Crystal record: Cd3ZnTe3Se (Amm2)

Cd3ZnTe3Se was built from Cd3ZnTe4 (Amm2; itself made from CdTe by substitution) by replacing 25% of the Te by Se in an ordered pattern.

Method
r2SCAN: meta-GGA DFT (VASP), gave the structure
HSE06@PBE: hybrid DFT (GPAW), at the r2SCAN geometry
PBEsol: plane-wave DFT (VASP), relaxed for itself

Computing times, on virtual CPUs of a shared Intel Xeon server
Method | k-points | One run
r2SCAN (VASP) | 6×4×4 | not given
r2SCAN (GPAW) | 6×4×4 | 7.5 min on 8 CPUs
PBEsol (VASP) | 6×4×4 | not given
GLLB-SC (GPAW) | 6×4×4 | 89 s on 2 CPUs
HSE06@PBE (GPAW) | 3×2×2 | 70 s on 2 CPUs
One run is the wall time to compute the 8-atom cell from scratch, at fixed geometry with those k-points, plus any analysis of its bands, orbitals and charges, which differs between methods.

Spin-orbit coupling is left out of the properties listed below, though the crystal holds Te.

Structure
The crystal is orthorhombic (Amm2). Its primitive cell in fractional coordinates:
a, b, c = 4.477, 7.775, 7.775 Å; α, β, γ = 70.51°, 90°, 90°
Zn 0 0.0003 0.0003
Cd 0.5 0.9877 0.5033
Cd 0.5 0.5033 0.9877
Cd 0 0.5077 0.5077
Se 0.5 0.6241 0.6241
Te 0 0.6398 0.1213
Te 0 0.1213 0.6398
Te 0.5 0.1159 0.1159

Zn has 4 Te at 2.64 to 2.68 Å.

Properties
Property | Method and value
Band gap (eV) | r2SCAN gives 1.08, HSE06@PBE gives 1.34, PBEsol gives 0.57
Formation energy (eV/atom) | r2SCAN gives −0.605, PBEsol gives −0.423
Volume per atom (Å³) | r2SCAN gives 31.89, PBEsol gives 31.06
Harmonic-mean electron mass (m_e) | r2SCAN gives 0.097, PBEsol gives 0.058
Harmonic-mean hole mass (m_e) | r2SCAN gives 0.22, PBEsol gives 0.15

In r2SCAN the gap is direct; the valence edge is mainly Te p; the conduction edge is mainly Cd s and Te s.

Stability
At 0 K, the machine-learned potential PET-OMAD-S+D3(BJ) finds no imaginary vibration in a supercell of 16 atoms.